Relaxed structures: Co2NiSi6

In Co2NiSi6, every Co atom was replaced by Ru, Pd or Ir. Each began in the structure of Co2NiSi6, and the atoms and the lattice relaxed within its symmetry.

Ru2NiSi6 (Immm), unstable to distortion according to a learned potential, relaxed in LDA (VASP):
{"group": "Immm", "cell": {"a": 3.806, "b": 5.94, "c": 10.998}, "sites": [["Ni", "2a", 0, 0, 0], ["Ru", "4i", 0, 0, 0.3528], ["Si", "4h", 0, 0.2913, 0.5], ["Si", "8l", 0, 0.2371, 0.1686]]}

Pd2NiSi6 (Immm), relaxed in LDA (VASP):
{"group": "Immm", "cell": {"a": 3.919, "b": 5.723, "c": 11.804}, "sites": [["Ni", "2a", 0, 0, 0], ["Pd", "4i", 0, 0, 0.3357], ["Si", "4h", 0, 0.2704, 0.5], ["Si", "8l", 0, 0.2377, 0.1598]]}

Ir2NiSi6 (Immm), relaxed in LDA (VASP):
{"group": "Immm", "cell": {"a": 3.915, "b": 5.587, "c": 11.809}, "sites": [["Ir", "4i", 0, 0, 0.3359], ["Ni", "2a", 0, 0, 0], ["Si", "4h", 0, 0.266, 0.5], ["Si", "8l", 0, 0.2392, 0.1619]]}

Pd2NiSi6 (Immm), held on the lattice of Co2NiSi6, relaxed in LDA (VASP):
{"group": "Immm", "cell": {"a": 3.748, "b": 5.301, "c": 11.23}, "sites": [["Ni", "2a", 0, 0, 0], ["Pd", "4i", 0, 0, 0.3356], ["Si", "4h", 0, 0.2709, 0.5], ["Si", "8l", 0, 0.239, 0.1594]]}
